Crystal record: Mg2FeGa3 (Cmcm)

The starting structure is a calculated one, made by putting other elements into a structure from the Materials Project or the Crystallography Open Database and relaxing it with the learned potential PET-OMat.

The geometry is from r2SCAN (our DFT code, 500 eV cutoff) under symmetry constraints. Single-point runs followed with the hybrid HSE06 (our DFT code). Values from PBEsol (our DFT code) follow a separate relaxation.

Computing times, on virtual CPUs of a shared Intel Xeon server
Method | k-points | One run
r2SCAN (our DFT code) | 8×8×4 | 2.2 min on 4 CPUs
r2SCAN (VASP) | 8×8×4 | not given
PBEsol (our DFT code) | 8×8×4 | 1.7 min on 2 CPUs
r2SCAN (our DFT code, second run) | 8×8×4 | 2.3 min on 2 CPUs
mTASK (VASP) | 8×8×4 | not given
HSE06 (our DFT code) | 8×8×4 | 2.2 min on 16 CPUs
PBEsol+DMFT (w2dynamics) | 8×8×4 | not given
One run is the wall time to compute the 12-atom cell from scratch, at fixed geometry with those k-points, plus any analysis of its bands, orbitals and charges, which differs between methods. DMFT's k-points and times are for primitive cells, which can have fewer atoms, and one run covers its bands and all the iterations of its loop.

r2SCAN tends to overstate a metal's moments. HSE06 tends to make a metal's bands too wide and its moments too large, so a GGA is often nearer to measurement. Bulk Mg2FeGa3 was computed with parallel spins. At its relaxed geometry under PBEsol, the lower of two antiparallel starts ends about 35 meV per magnetic atom higher, and no other order was tried. That test may not hold for r2SCAN, which finds much larger moments.

The crystal is orthorhombic (Cmcm). Its primitive cell in POSCAR format:
Mg2FeGa3
1.0
2.6873 -4.2879 0
2.6873 4.2879 0
0 0 8.463
Mg Fe Ga
4 2 6
Direct
0.6733 0.3267 0.5663
0.3267 0.6733 0.4337
0.3267 0.6733 0.0663
0.6733 0.3267 0.9337
0.1585 0.8415 0.75
0.8415 0.1585 0.25
0 0 0.5
0 0 0
0.6454 0.8261 0.75
0.3546 0.1739 0.25
0.8261 0.6454 0.25
0.1739 0.3546 0.75

Formation energy (eV/atom): r2SCAN gives −0.151, PBEsol gives −0.203
Spin moment per atom (μB): r2SCAN gives 0.35, HSE06 gives 0.44, PBEsol gives 0.21
Volume per atom (Å³): r2SCAN gives 16.25, PBEsol gives 15.69
Bulk modulus (GPa): PBEsol gives 84

It has no band gap in r2SCAN, and the states at the Fermi level are mainly Fe d and Ga p. It has none in HSE06 either. Dynamical mean-field theory (PBEsol+DMFT in w2dynamics; U = 6.6 eV and J = 0.82 eV on Fe d) describes the paramagnet at 600 K. Such results depend on U and J. The paramagnet is a Fermi liquid. It has a mass enhancement of 1.7 and unscreened d moments of up to 0.8 μB.

At 0 K, PBEsol finds no imaginary vibration at the zone centre.